Relaxed structures: Gd2O2Se

Films of Gd2O2Se with (10-11) faces were cut to different thicknesses. Each has the bulk's composition, and bare surfaces. The in-plane lattice was held at the bulk's, and all atoms relaxed.

The (10-11) surface of Gd2O2Se (P-3m1), 6.0 Å film, spin-polarized, relaxed in PBEsol:
10
Lattice="3.8516 0 0 -1.9258 7.5864 0 0 0 18.2567" pbc="T T F"
Gd 0 6.34 6.844
Se 1.926 1.431 7.491
O 0 4.412 7.662
O 1.926 6.329 7.795
Gd 1.926 4.038 8.728
Gd 0 0.362 9.529
O 1.926 5.657 10.462
O 0 7.574 10.595
Se 0 2.969 10.766
Gd 0 5.646 11.413

The (10-11) surface of Gd2O2Se (P-3m1), 9.0 Å film, spin-polarized, relaxed in PBEsol:
15
Lattice="3.8516 0 0 -1.9258 7.5864 0 0 0 21.2526" pbc="T T F"
Gd 0 6.363 6.772
Se 1.926 1.395 7.584
O 0 4.45 7.625
O 1.926 6.328 7.72
Gd 1.926 4.143 8.717
Gd 0 0.24 9.55
O 1.926 5.695 10.432
Se 0 2.933 10.626
O 1.926 0.171 10.821
Gd 0 5.627 11.702
Gd 1.926 1.724 12.536
O 0 7.125 13.533
O 0 1.416 13.628
Se 1.926 4.471 13.668
Gd 1.926 7.089 14.481

The (10-11) surface of Gd2O2Se (P-3m1), 12.0 Å film, spin-polarized, relaxed in PBEsol:
20
Lattice="3.8516 0 0 -1.9258 7.5864 0 0 0 24.2484" pbc="T T F"
Gd 0 6.341 6.774
Se 1.926 1.395 7.542
O 0 4.444 7.667
O 1.926 6.318 7.717
Gd 1.926 4.137 8.753
Gd 0 0.261 9.509
O 1.926 5.721 10.443
Se 0 2.922 10.667
O 1.926 0.184 10.765
Gd 0 5.696 11.703
Gd 1.926 1.636 12.545
O 0 7.149 13.483
Se 1.926 4.411 13.582
O 0 1.612 13.806
Gd 1.926 7.072 14.739
Gd 0 3.196 15.495
O 0 1.015 16.532
O 1.926 2.889 16.581
Se 0 5.938 16.706
Gd 1.926 0.992 17.474
